Relaxed structures: PtCoNi2Al4

In PtCoNi2Al4, every Co atom was replaced by Cu, Ru, Ag or Ir. Each began in the structure of PtCoNi2Al4, and the atoms and the lattice relaxed within its symmetry.

PtCoNi2Al4 (Amm2), spin-polarized, relaxed in r2SCAN (VASP):
{"group": "Amm2", "cell": {"a": 2.987, "b": 5.779, "c": 11.498}, "sites": [["Al", "4e", 0.5, 0.2365, 0.3799], ["Al", "4e", 0.5, 0.2403, 0.1198], ["Co", "2a", 0, 0, 0.5031], ["Ni", "2a", 0, 0, 0.249], ["Ni", "2a", 0, 0, 0.9972], ["Pt", "2a", 0, 0, 0.7513]]}

PtCuNi2Al4 (Amm2), relaxed in PBEsol (VASP):
{"group": "Amm2", "cell": {"a": 2.973, "b": 5.875, "c": 11.615}, "sites": [["Al", "4e", 0.5, 0.2299, 0.1229], ["Al", "4e", 0.5, 0.2435, 0.3773], ["Cu", "2a", 0, 0, 0.5044], ["Ni", "2a", 0, 0, 0.2527], ["Ni", "2a", 0, 0, 0.9956], ["Pt", "2a", 0, 0, 0.7468]]}

PtRuNi2Al4 (Amm2), relaxed in PBEsol (VASP):
{"group": "Amm2", "cell": {"a": 3.015, "b": 5.758, "c": 11.762}, "sites": [["Al", "4e", 0.5, 0.2352, 0.1216], ["Al", "4e", 0.5, 0.2419, 0.3779], ["Ni", "2a", 0, 0, 0.2516], ["Ni", "2a", 0, 0, 0.9951], ["Pt", "2a", 0, 0, 0.7513], ["Ru", "2a", 0, 0, 0.5031]]}

PtAgNi2Al4 (Amm2), relaxed in PBEsol (VASP):
{"group": "Amm2", "cell": {"a": 2.878, "b": 6.292, "c": 11.85}, "sites": [["Ag", "2a", 0, 0, 0.4998], ["Al", "4e", 0.5, 0.2113, 0.1294], ["Al", "4e", 0.5, 0.2345, 0.872], ["Ni", "2a", 0, 0, 0.2645], ["Ni", "2a", 0, 0, 0.9958], ["Pt", "2a", 0, 0, 0.7372]]}

PtIrNi2Al4 (Amm2), relaxed in PBEsol (VASP):
{"group": "Amm2", "cell": {"a": 2.93, "b": 5.899, "c": 11.888}, "sites": [["Al", "4e", 0.5, 0.2263, 0.1234], ["Al", "4e", 0.5, 0.2458, 0.3763], ["Ir", "2a", 0, 0, 0.5043], ["Ni", "2a", 0, 0, 0.2566], ["Ni", "2a", 0, 0, 0.9919], ["Pt", "2a", 0, 0, 0.7479]]}

PtAgNi2Al4 (Amm2), held on the lattice of PtCoNi2Al4, relaxed in r2SCAN (VASP):
{"group": "Amm2", "cell": {"a": 2.989, "b": 5.78, "c": 11.488}, "sites": [["Ag", "2a", 0, 0, 0.5015], ["Al", "4e", 0.5, 0.2199, 0.1275], ["Al", "4e", 0.5, 0.2436, 0.8729], ["Ni", "2a", 0, 0, 0.2561], ["Ni", "2a", 0, 0, 0.9966], ["Pt", "2a", 0, 0, 0.745]]}

PtAgNi2Al4 (Amm2), held on the lattice of PtCoNi2Al4, relaxed in PBEsol (VASP):
{"group": "Amm2", "cell": {"a": 2.9, "b": 5.803, "c": 11.682}, "sites": [["Ag", "2a", 0, 0, 0.5024], ["Al", "4e", 0.5, 0.218, 0.1275], ["Al", "4e", 0.5, 0.2433, 0.873], ["Ni", "2a", 0, 0, 0.2584], ["Ni", "2a", 0, 0, 0.9953], ["Pt", "2a", 0, 0, 0.7429]]}
